Computed properties of NiAgAl2 (P4/mmm)

This crystal was modelled from CoAgAl2 (P4/mmm; itself made from NiAl by substitution) by replacing Co by Ni.

VASP relaxed the cell in PBEsol, with PBE PAW potentials (Al, Ni, Ag), a 450 eV cutoff, Gaussian smearing of 0.1 eV. A copy was also relaxed with the machine-learned potential PET-OMat-S.

Computing times, on virtual CPUs of a shared server
Method | k-points | One run
PBEsol (VASP) | 13×13×6 | 69 s on 1 CPU
PET-OMat-S | n/a | under 1 s on 1 CPU
One run is the wall time to compute the 4-atom cell from scratch, at fixed geometry with those k-points, plus any analysis of its bands, orbitals and charges, which differs between methods.

The density of states is a broadened average over interpolated bands, and can be 20% or more from the value at the Fermi level itself. The properties listed below are for a state with no moment on Ni. The Fermi velocity is from interpolated bands, which at times puts it 10 to 20% too low.

Property | PBEsol | PET-OMat-S
Formation energy (eV/atom) | −0.383 | −0.348
Volume per atom (Å³) | 13.76 | 14.21
Bulk modulus (GPa) | n/a | 123
Density of states at E_F (states/eV per atom) | 0.25 | n/a
Mean Fermi velocity (10⁵ m/s) | 9.6 | n/a

It has no band gap in PBEsol.

At 0 K, PET-OMat-S finds it unstable, with imaginary vibration in a supercell of 16 atoms (down to 31i cm⁻¹).

The crystal is tetragonal (P4/mmm). Its primitive cell in POSCAR format:
NiAgAl2
1.0
2.9063 0 0
0 2.9063 0
0 0 6.5181
Al Ni Ag
2 1 1
Direct
0.5 0.5 0.2132
0.5 0.5 0.7868
0 0 0
0 0 0.5